Computed properties of BaPbHf2O6 (P4/mmm)

This crystal was built from BaSrHf2O6 (Cm; itself made from BaTiO3 by substitution) by replacing Sr by Pb.

How was it computed?
The geometry is from PBEsol (VASP, 520 eV cutoff) under symmetry constraints. Single-point runs followed with G0W0@PBE (VASP). Values from the machine-learned potential SevenNet-l3i5 follow a separate relaxation.

Computing times, on virtual CPUs of a shared server
Method | k-points | One run
PBEsol (VASP) | 6×6×3 | not given
r2SCAN (VASP) | 6×6×3 | not given
HSE06@PBE (GPAW) | 3×3×2 | 2.3 min on 2 CPUs
G0W0@PBE (VASP) | 3×3×1 | not given
SevenNet-l3i5 | n/a | under 1 s on 1 CPU
One run is the wall time to compute the 10-atom cell from scratch, at fixed geometry with those k-points, plus any analysis of its bands, orbitals and charges, which differs between methods.

A machine-learned potential finds that this structure, once disturbed, distorts and gains at least 10 meV per atom. The G0W0@PBE k-mesh misses a band edge, which was reached by a step of 0.68 eV along the PBEsol bands. Spin-orbit coupling is left out of the properties listed below, though the crystal holds Pb.

Where are the atoms?
The crystal is tetragonal (P4/mmm). Its primitive cell in extended XYZ format, in Å:
10
Lattice="2.9217 -2.9218 0.0059 2.9217 2.9218 0.0059 -0.0166 0 8.2585" pbc="T T T"
O 1.491 1.461 2.03
O 1.491 -1.461 2.03
O 2.947 0 4.111
O 1.482 1.461 6.187
O 1.482 -1.461 6.187
O 2.939 0 8.241
Pb 0.017 0 8.235
Ba 0.026 0 4.105
Hf 2.951 0 2.025
Hf 2.943 0 6.198

What is known of its stability?
At 0 K, PBEsol finds it unstable, with imaginary vibration at the zone centre (down to 77i cm⁻¹).

What does the calculation predict?
Property | Method and value
Band gap (eV) | PBEsol gives 3.42, G0W0@PBE gives 4.15
Formation energy (eV/atom) | PBEsol gives −3.060, SevenNet-l3i5 gives −2.959
Volume per atom (Å³) | PBEsol gives 14.10, SevenNet-l3i5 gives 14.61
Bulk modulus (GPa) | SevenNet-l3i5 gives 160

In PBEsol the gap is indirect; the valence edge is mainly O p; the conduction edge is mainly Pb p and O p.

What has been measured?
A sample of this composition has been made, with a cell that fits Pm-3m (Ma et al., 2022).